Computed properties of V2SSeTe2 (R3m)

This crystal was built from Mo2SSeTe2 (R3m; itself made from MoSe2 by substitution) by replacing Mo by Zr, then replacing Zr by V.

Method
Our DFT code relaxed the cell in rVV10, with our DFT code's soft PAW datasets, plane waves to 420 eV, Gaussian smearing of 0.1 eV. That geometry also served for the hybrid HSE06 (our DFT code) and r2SCAN+rVV10 (VASP).

Computing times, on virtual CPUs of a shared AMD EPYC server
Method | k-points | One run
rVV10 (our DFT code) | 11×11×11 | 2.8 min on 1 CPU
r2SCAN+rVV10 (VASP) | 11×11×11 | not given
HLE17 (VASP) | 11×11×11 | not given
HSE06 (our DFT code) | 10×10×10 | 2.9 min on 16 CPUs
PBEsol+DMFT (w2dynamics) | 12×12×12 | not given
One run is the wall time to compute the 6-atom cell from scratch, at fixed geometry with those k-points, plus any analysis of its bands, orbitals and charges, which differs between methods. DMFT's k-points and times are for primitive cells, which can have fewer atoms, and one run covers its bands and all the iterations of its loop.

The formation energy's elemental references include the S8 molecule. HSE06 tends to make a metal's bands too wide and its moments too large, so a GGA is often nearer to measurement. The density of states is a broadened average over interpolated bands, and can be 20% or more from the value at the Fermi level itself. Bulk V2SSeTe2 was computed with parallel spins. At its relaxed geometry under rVV10, the lower of two antiparallel starts ends within 15 meV per magnetic atom, so the true order is left open. The geometry comes from the rVV10 functional, which tends to make lattice constants too large, by up to about 3%.

Structure
Trigonal, R3m (No. 160, hexagonal axes), with a = 3.479 Å, c = 38.769 Å
S 3a (0, 0, 0.7064)
Se 3a (0, 0, 0.2074)
V 3a (0, 0, 0.3397), 3a (0, 0, 0.8354)
Te 3a (0, 0, 0.1206), 3a (0, 0, 0.6242)

Properties
Property | Method and value
Formation energy (eV/atom) | rVV10 gives −0.521
Spin moment per atom (μB) | rVV10 gives 0.27, HSE06 gives 0.37, r2SCAN+rVV10 gives 0.33
Volume per atom (Å³) | rVV10 gives 22.57
Density of states at E_F (states/eV per atom) | rVV10 gives 0.55, HSE06 gives 0.19, r2SCAN+rVV10 gives 0.20

It has no band gap in rVV10, and the states at the Fermi level are mainly V d. It has none in HSE06 either. The hybrid HISS in our DFT code has no result, as its electronic state failed the program's own checks. Dynamical mean-field theory (PBEsol+DMFT in w2dynamics; U = 4.9 eV and J = 0.64 eV on V d; a static U of 3 eV on S p and 3 eV on Se p and 2 eV on Te p) describes the paramagnet at 600 K. Such results depend on U and J, and some true Mott insulators stay metals. The paramagnet is a metal whose quasiparticles are damped, so its mass enhancement is rough. It has a mass enhancement of 1.7 and unscreened d moments of up to 0.7 μB.